Relaxed structures: RuCuAl4

One point defect at a time was put into RuCuAl4: Cu vacancy; Ru vacancy; Cu-on-Ru antisite. The perfect cell has 24 atoms. Its lattice was held, and the atoms relaxed.

A neutral Cu vacancy in RuCuAl4 (R-3m), 24-atom cell, relaxed in PBE (Quantum ESPRESSO):
{"group": "R-3m", "cell": {"a": 8.232, "c": 20.432}, "sites": [["Al", "6c", 0, 0, 0.1252], ["Al", "6c", 0, 0, 0.3757], ["Al", "18h", 0.0001, 0.5001, 0.8736], ["Al", "18h", 0.0015, 0.5007, 0.6249], ["Cu", "9e", 0, 0.5, 0], ["Ru", "3b", 0, 0, 0.5], ["Ru", "9d", 0, 0.5, 0.5]]}

A neutral Ru vacancy in RuCuAl4 (R-3m), 24-atom cell, relaxed in PBE (Quantum ESPRESSO):
{"group": "R-3m", "cell": {"a": 8.232, "c": 20.432}, "sites": [["Al", "6c", 0, 0, 0.1261], ["Al", "6c", 0, 0, 0.375], ["Al", "18h", 0.0008, 0.5004, 0.8749], ["Al", "18h", 0.0017, 0.5009, 0.6243], ["Cu", "3a", 0, 0, 0], ["Cu", "9e", 0, 0.5, 0], ["Ru", "9d", 0, 0.5, 0.5]]}

A neutral Cu-on-Ru antisite in RuCuAl4 (R-3m), 24-atom cell, relaxed in PBE (Quantum ESPRESSO):
{"group": "R-3m", "cell": {"a": 8.232, "c": 20.432}, "sites": [["Al", "6c", 0, 0, 0.1258], ["Al", "6c", 0, 0, 0.375], ["Al", "18h", 0.001, 0.5005, 0.6244], ["Al", "18h", 0.0036, 0.5018, 0.8751], ["Cu", "3a", 0, 0, 0], ["Cu", "3b", 0, 0, 0.5], ["Cu", "9e", 0, 0.5, 0], ["Ru", "9d", 0, 0.5, 0.5]]}
